Relaxed structures: Li4InGe

In Li4InGe, every Li atom was replaced by Co, Ni, Ag or Au. Each began in the structure of Li4InGe, and the atoms and the lattice relaxed within its symmetry.

Li4InGe (P-6m2), unstable to distortion according to a learned potential, relaxed in PBEsol (GPAW):
{"group": "P-6m2", "cell": {"a": 4.587, "c": 5.552}, "sites": [["Ge", "1e", "2/3", "1/3", 0], ["In", "1d", "1/3", "2/3", 0.5], ["Li", "1c", "1/3", "2/3", 0], ["Li", "1f", "2/3", "1/3", 0.5], ["Li", "2g", 0, 0, 0.2346]]}

Co4InGe (P-6m2), spin-polarized, unstable to distortion according to a learned potential, relaxed in PBE (VASP):
{"group": "P-6m2", "cell": {"a": 4.211, "c": 5.059}, "sites": [["Co", "1c", "1/3", "2/3", 0], ["Co", "1f", "2/3", "1/3", 0.5], ["Co", "2g", 0, 0, 0.2395], ["Ge", "1e", "2/3", "1/3", 0], ["In", "1d", "1/3", "2/3", 0.5]]}

Ni4InGe (P-6m2), unstable to distortion according to a learned potential, relaxed in PBEsol (GPAW):
{"group": "P-6m2", "cell": {"a": 4.118, "c": 5.081}, "sites": [["Ge", "1e", "2/3", "1/3", 0], ["In", "1d", "1/3", "2/3", 0.5], ["Ni", "1c", "1/3", "2/3", 0], ["Ni", "1f", "2/3", "1/3", 0.5], ["Ni", "2g", 0, 0, 0.2425]]}

Au4InGe (P-6m2), held on the lattice of Li4InGe, relaxed in PBE (VASP):
{"group": "P-6m2", "cell": {"a": 4.617, "c": 5.612}, "sites": [["Au", "1c", "1/3", "2/3", 0], ["Au", "1f", "2/3", "1/3", 0.5], ["Au", "2g", 0, 0, 0.2489], ["Ge", "1e", "2/3", "1/3", 0], ["In", "1d", "1/3", "2/3", 0.5]]}
